CaAl2Si2O8 (P-3)

CaAl2Si2O8 was modelled from BaAl2Si2O8 (P-3) by replacing Ba by Ca.

Structure relaxed by r2SCAN in the program VASP. Also run on that structure: the hybrid HSE06 (VASP).

Computing times, on virtual CPUs of a shared AMD EPYC server
Method | k-points | One run
r2SCAN (VASP) | 6×6×4 | 4 min on 2 CPUs
MS2 (VASP) | 6×6×4 | 10 min on 1 CPU
HSE06 (VASP) | 3×3×2 | 8.4 min on 2 CPUs
DD-r2SCANH (VASP) | 3×3×2 | 6.7 min on 2 CPUs
HSE06+BSE (VASP) | 5×5×3 | 9.1 min on 16 CPUs
One run is the wall time to compute the 13-atom cell from scratch, at fixed geometry with those k-points, plus any analysis of its bands, orbitals and charges, which differs between methods. One run of DD-r2SCANH (VASP) leaves out the run for its permittivity. The time of a method with +BSE in its name includes its semilocal bands and screening, but not the run whose gap it borrows.

For the thermal conductivity, force constants were fitted to randomly displaced supercells, with k-meshes of their own, for the phonons' Boltzmann equation with three-phonon, four-phonon and isotope scattering. The crystal is perfect, ordered and at its 0 K volume, and conduction and scattering by electrons are left out. With r2SCAN or PBEsol, half of about 90 measured crystals came within a fifth and nine in ten within a factor of 2, not counting the softest and most anharmonic, for which no value is given. Heat that tunnels between modes is added, by Wigner's formula. Where no program gave Born charges under r2SCAN, PBEsol's were used, which in eleven tests changed a value by up to 4%. A learned potential lacks long-range dipole forces, and is typically 10 to 25% from DFT.

data_CaAl2Si2O8
_symmetry_space_group_name_H-M 'P-3'
_symmetry_Int_Tables_number 147
_cell_length_a 5.116
_cell_length_b 5.116
_cell_length_c 7.368
_cell_angle_alpha 90
_cell_angle_beta 90
_cell_angle_gamma 120
loop_
_atom_site_label
_atom_site_fract_x
_atom_site_fract_y
_atom_site_fract_z
O1 0.6667 0.3333 0.4872
O2 0.6219 0.0132 0.1934
Al1 0.3333 0.6667 0.2819
Si1 0.6667 0.3333 0.272
Ca1 0 0 0

Property | r2SCAN | HSE06
Band gap (eV) | 5.68 | 6.83
Formation energy (eV/atom) | −3.292 | n/a
Volume per atom (Å³) | 12.84 | n/a
Mean lattice thermal conductivity at 300 K (W/(m K)) | 10.49 | n/a

In r2SCAN the gap is nearly direct; the valence edge is mainly O p. The hybrid DD-r2SCANH in the program VASP disagrees on the band gap, giving 9.08 eV. Excitons were added by the Bethe-Salpeter equation (HSE06+BSE, in VASP), on PBEsol bands moved rigidly to the gap of HSE06. In tests, such excitons' binding energies lay up to 35% above those of published calculations. The ions are held still. In a polar crystal their screening weakens the real binding, at times severalfold if it is well under 1 eV. The equation's k-mesh and limited bands can put its refractive index 5% off, or 10% near the absorption edge. HSE06's gap is often 1 to 3 eV too narrow in a wide-gap crystal, and about 1 eV in a thin film, which puts the excitons too low by as much, and an index up to 15% too high. In HSE06+BSE, the lowest direct exciton's binding energy is 0.96 eV, the lowest bright exciton's energy is 5.91 eV and the mean refractive index at 589 nm is 1.68. The binding energy counts from the smallest direct gap, and that exciton is bright.

At 0 K, r2SCAN finds no imaginary vibration at the zone centre.